Relaxed structures: Fe3AlGe

Films of Fe3AlGe with (10-11) faces were cut to different thicknesses. Each has the bulk's composition, and bare surfaces. Indices refer to the conventional cell of the ordered crystal (R-3m). The in-plane lattice was held at the bulk's, and all atoms relaxed.

Fe3AlGe (R-3m), spin-polarized, relaxed in r2SCAN (doubtful):
{"group": "R-3m", "cell": {"a": 5.04, "c": 18.699}, "sites": [["Al", "6c", 0, 0, 0.1077], ["Fe", "18h", 0.0032, 0.5016, 0.109], ["Ge", "6c", 0, 0, 0.3317]]}

The (10-11) surface of Fe3AlGe (R-3m), 4.2 Å film, spin-polarized, relaxed in PBEsol:
10
Lattice="4.9829 0 0 -2.4914 6.1227 0 0 0 16.3195" pbc="T T F"
Al 0 1.886 6.502
Fe 2.491 1.985 6.813
Ge 0 5.808 7.459
Fe -1.18 3.74 7.673
Fe 1.18 3.74 7.673
Fe 1.18 1.37 8.646
Fe 3.803 1.37 8.646
Ge 2.491 5.425 8.861
Fe 2.491 3.125 9.506
Al 0 3.224 9.818

The (10-11) surface of Fe3AlGe (R-3m), 4.2 Å film, spin-polarized, relaxed in r2SCAN (doubtful):
10
Lattice="5.0403 0 0 -2.5201 6.3984 0 0 0 16.3195" pbc="T T F"
Al 0 2 6.599
Fe 2.52 1.993 6.844
Ge 0 6.04 7.472
Fe -1.25 3.954 7.559
Fe 1.25 3.954 7.559
Fe 1.25 1.387 8.761
Fe 3.79 1.387 8.761
Ge 2.52 5.699 8.847
Fe 2.52 3.347 9.475
Al 0 3.34 9.721

The (10-11) surface of Fe3AlGe (R-3m), 8.4 Å film, spin-polarized, relaxed in PBEsol:
20
Lattice="4.9829 0 0 -2.4914 6.1227 0 0 0 20.5143" pbc="T T F"
Al 0 1.954 6.535
Fe 2.491 2.055 6.768
Ge 0 5.833 7.472
Fe -1.212 3.751 7.752
Fe 1.212 3.751 7.752
Fe 1.234 1.439 8.665
Fe 3.749 1.439 8.665
Ge 2.491 5.484 8.819
Fe 2.491 3.219 9.762
Al 0 3.352 9.858
Al 2.491 0.746 10.657
Fe 0 0.878 10.752
Ge 2.491 4.736 11.696
Fe 1.257 2.658 11.85
Fe 3.726 2.658 11.85
Fe 1.279 0.346 12.762
Fe 3.704 0.346 12.762
Ge 0 4.387 13.042
Fe 0 2.043 13.746
Al 2.491 2.143 13.979

The (10-11) surface of Fe3AlGe (R-3m), 8.4 Å film, spin-polarized, relaxed in r2SCAN (doubtful):
20
Lattice="5.0403 0 0 -2.5201 6.3984 0 0 0 20.5143" pbc="T T F"
Al 0 2.104 6.692
Fe 2.52 2.121 6.877
Ge 0 6.143 7.455
Fe -1.281 4.064 7.554
Fe 1.281 4.064 7.554
Fe 1.279 1.458 8.823
Fe 3.761 1.458 8.823
Ge 2.52 5.794 8.854
Fe 2.52 3.421 9.591
Al 0 3.508 9.654
Al 2.52 0.774 10.861
Fe 0 0.861 10.924
Fe 1.241 2.824 11.691
Fe 3.799 2.824 11.691
Ge 2.52 4.886 11.66
Fe 1.239 0.218 12.96
Fe 3.801 0.218 12.96
Ge 0 4.537 13.059
Fe 0 2.161 13.637
Al 2.52 2.178 13.823

The (10-11) surface of Fe3AlGe (R-3m), 12.6 Å film, spin-polarized, relaxed in PBEsol:
30
Lattice="4.9829 0 0 -2.4914 6.1227 0 0 0 24.7092" pbc="T T F"
Al 0 1.958 6.53
Fe 2.491 2.053 6.762
Ge 0 5.835 7.475
Fe -1.21 3.753 7.75
Fe 1.21 3.753 7.75
Fe 1.238 1.447 8.664
Fe 3.745 1.447 8.664
Ge 2.491 5.491 8.808
Fe 2.491 3.223 9.769
Al 0 3.349 9.86
Al 2.491 0.794 10.691
Fe 0 0.903 10.741
Ge 2.491 4.779 11.644
Fe 1.242 2.693 11.901
Fe 3.741 2.693 11.901
Fe 1.242 0.392 12.808
Fe 3.741 0.392 12.808
Ge 0 4.429 13.065
Fe 0 2.182 13.968
Al 2.491 2.291 14.018
Al 2.491 5.859 14.849
Fe 0 5.984 14.94
Ge 0 3.716 15.901
Fe 1.238 1.638 16.045
Fe 3.745 1.638 16.045
Fe -1.282 5.454 16.959
Fe 1.282 5.454 16.959
Ge 2.491 3.372 17.234
Fe 2.491 1.032 17.948
Al 0 1.127 18.179

The (10-11) surface of Fe3AlGe (R-3m), 12.6 Å film, spin-polarized, relaxed in r2SCAN (doubtful):
30
Lattice="5.0403 0 0 -2.5201 6.3984 0 0 0 24.7092" pbc="T T F"
Al 0 2.175 6.668
Fe 2.52 2.181 6.871
Ge 0 6.203 7.453
Fe -1.277 4.121 7.584
Fe 1.277 4.121 7.584
Fe 1.274 1.531 8.81
Fe 3.766 1.531 8.81
Ge 2.52 5.859 8.857
Fe 2.52 3.481 9.631
Al 0 3.562 9.692
Al 2.52 0.875 10.854
Fe 0 0.96 10.903
Ge 2.52 4.992 11.647
Fe 1.246 2.903 11.749
Fe 3.794 2.903 11.749
Fe 1.246 0.321 12.961
Fe 3.794 0.321 12.961
Ge 0 4.63 13.062
Fe 0 2.264 13.806
Al 2.52 2.349 13.855
Al 2.52 6.06 15.018
Fe 0 6.141 15.078
Fe 1.274 1.693 15.899
Fe 3.766 1.693 15.899
Ge 0 3.763 15.852
Fe -1.244 5.501 17.125
Fe 1.244 5.501 17.125
Ge 2.52 3.419 17.256
Fe 2.52 1.043 17.838
Al 0 1.048 18.041

The (10-11) surface of Fe3AlGe (R-3m), 16.8 Å film, spin-polarized, relaxed in PBEsol:
40
Lattice="4.9829 0 0 -2.4914 6.1227 0 0 0 28.904" pbc="T T F"
Al 0 1.958 6.528
Fe 2.491 2.053 6.758
Ge 0 5.836 7.472
Fe -1.211 3.753 7.75
Fe 1.211 3.753 7.75
Fe 1.239 1.448 8.663
Fe 3.744 1.448 8.663
Ge 2.491 5.493 8.806
Fe 2.491 3.226 9.769
Al 0 3.351 9.858
Al 2.491 0.798 10.693
Fe 0 0.907 10.737
Ge 2.491 4.783 11.641
Fe 1.242 2.696 11.902
Fe 3.741 2.696 11.902
Fe 1.238 0.4 12.812
Fe 3.745 0.4 12.812
Ge 0 4.438 13.053
Fe 0 2.189 13.975
Al 2.491 2.291 14.021
Al 2.491 5.904 14.883
Fe 0 6.006 14.929
Ge 0 3.756 15.851
Fe 1.254 1.673 16.092
Fe 3.729 1.673 16.092
Fe -1.242 5.499 17.002
Fe 1.242 5.499 17.002
Ge 2.491 3.412 17.263
Fe 2.491 1.165 18.167
Al 0 1.274 18.211
Al 0 4.844 19.046
Fe 2.491 4.969 19.135
Ge 2.491 2.702 20.098
Fe 1.253 0.624 20.241
Fe 3.73 0.624 20.241
Fe -1.211 4.441 21.154
Fe 1.211 4.441 21.154
Ge 0 2.358 21.432
Fe 0 0.019 22.146
Al 2.491 0.114 22.376

The (10-11) surface of Fe3AlGe (R-3m), 16.8 Å film, spin-polarized, relaxed in r2SCAN (doubtful):
40
Lattice="5.0403 0 0 -2.5201 6.3984 0 0 0 28.904" pbc="T T F"
Al 0 2.229 6.656
Fe 2.52 2.228 6.866
Ge 0 6.249 7.457
Fe -1.272 4.162 7.602
Fe 1.272 4.162 7.602
Fe 1.272 1.577 8.801
Fe 3.769 1.577 8.801
Ge 2.52 5.901 8.872
Fe 2.52 3.524 9.649
Al 0 3.599 9.712
Al 2.52 0.938 10.846
Fe 0 1.014 10.902
Ge 2.52 5.045 11.655
Fe 1.245 2.955 11.776
Fe 3.795 2.955 11.776
Fe 1.247 0.393 12.955
Fe 3.793 0.393 12.955
Ge 0 4.697 13.063
Fe 0 2.331 13.848
Al 2.52 2.407 13.885
Al 2.52 6.157 15.019
Fe 0 6.233 15.056
Ge 0 3.867 15.841
Fe 1.273 1.772 15.949
Fe 3.767 1.772 15.949
Fe -1.245 5.609 17.128
Fe 1.245 5.609 17.128
Ge 2.52 3.518 17.249
Fe 2.52 1.152 18.002
Al 0 1.228 18.058
Al 0 4.965 19.192
Fe 2.52 5.04 19.255
Ge 2.52 2.663 20.032
Fe 1.248 0.588 20.103
Fe 3.792 0.588 20.103
Fe -1.272 4.401 21.302
Fe 1.272 4.401 21.302
Ge 0 2.315 21.447
Fe 2.52 6.336 22.038
Al 0 6.335 22.248
